Crystal record: CoW2Ge3Si3 (I4mm)

This crystal was modelled from VW2Ge3Si3 (I4mm; itself made from WSi2 by substitution) by replacing V by Co.

How was it computed?
The geometry is from r2SCAN (VASP, 500 eV cutoff) under symmetry constraints. Values from PBEsol (Quantum ESPRESSO), the machine-learned potential PET-OMat-S and optB88-vdW (VASP) follow a separate relaxation.

Computing times, on virtual CPUs of a shared Intel Xeon server
Method | k-points | One run
r2SCAN (VASP) | 9×9×9 | not given
PBEsol (Quantum ESPRESSO) | 9×9×9 | 4.1 min on 8 CPUs
optB88-vdW (VASP) | 9×9×9 | not given
MS2 (VASP) | 9×9×9 | not given
PET-OMat-S | n/a | under 1 s on 1 CPU
One run is the wall time to compute the 9-atom cell from scratch, at fixed geometry with those k-points, plus any analysis of its bands, orbitals and charges, which differs between methods.

The properties listed below are for a state with no moment on Co. The density of states is a broadened average over interpolated bands, and can be 20% or more from the value at the Fermi level itself.

Where are the atoms?
data_CoW2Ge3Si3
_symmetry_space_group_name_H-M 'I4mm'
_symmetry_Int_Tables_number 107
_cell_length_a 3.262
_cell_length_b 3.262
_cell_length_c 23.196
_cell_angle_alpha 90
_cell_angle_beta 90
_cell_angle_gamma 90
loop_
_atom_site_label
_atom_site_fract_x
_atom_site_fract_y
_atom_site_fract_z
Si1 0 0 0.1145
Si2 0 0 0.2255
Si3 0 0 0.8833
Co1 0 0 0.3332
Ge1 0 0 0.7831
Ge2 0 0 0.4383
Ge3 0 0 0.5549
W1 0 0 0.9972
W2 0 0 0.6701

What does the calculation predict?
Property | r2SCAN | PBEsol | PET-OMat-S | optB88-vdW
Formation energy (eV/atom) | 0.029 | −0.146 | −0.026 | 0.062
Volume per atom (Å³) | 13.71 | 13.59 | 14.07 | 14.29
Bulk modulus (GPa) | n/a | n/a | 175 | n/a
Density of states at E_F (states/eV per atom) | 0.18 | 0.24 | n/a | 0.26

It has no band gap in r2SCAN, and the states at the Fermi level are mainly Co d and W d.

What is known of its stability?
At 0 K, PET-OMat-S finds no imaginary vibration in a supercell of 36 atoms. In r2SCAN it is unstable against its elements.